Computed properties of Sr2PtWO6 (I4/m)

This crystal was built from Sr2PtTeO6 (I4/m; itself made from Sr2NiTeO6 by substitution) by replacing Te by W.

VASP relaxed the cell in PBE, with PBE PAW potentials (O, Sr_sv, W_sv, Pt), a 520 eV cutoff, Gaussian smearing of 0.1 eV. That geometry also served for SCAN (VASP). A copy was also relaxed with the machine-learned potential MACE-MPA-0.

Computing times, on virtual CPUs of a shared server
Method | k-points | One run
PBE (VASP) | 7×7×7 | 5 min on 2 CPUs
SCAN (VASP) | 7×7×7 | 7.1 min on 4 CPUs
MACE-MPA-0 | n/a | under 1 s on 1 CPU
One run is the wall time to compute the 10-atom cell from scratch, at fixed geometry with those k-points, plus any analysis of its bands, orbitals and charges, which differs between methods.

The cell's proportions changed by 25% as it relaxed. A machine-learned potential finds that this structure, once disturbed, distorts and gains at least 78 meV per atom. Spin-orbit coupling is left out of the properties listed below, though the crystal holds Pt and W.

Tetragonal, I4/m (No. 87), with a = 5.365 Å, c = 9.715 Å
O 4e (0, 0, 0.298), 8h (0.190, 0.321, 0)
Sr 4d (0, 1/2, 1/4)
W 2b (0, 0, 1/2)
Pt 2a (0, 0, 0)

At 0 K, MACE-MPA-0 finds it unstable, with imaginary vibration at the zone centre (down to 126i cm⁻¹).

Property | Method and value
Band gap (eV) | PBE gives 0.67, SCAN gives 1.06
Formation energy (eV/atom) | PBE gives −2.143
Volume per atom (Å³) | PBE gives 13.98, MACE-MPA-0 gives 14.17

In PBE the gap is indirect; the valence edge is mainly Pt d and O p; the conduction edge is mainly Pt d and W d.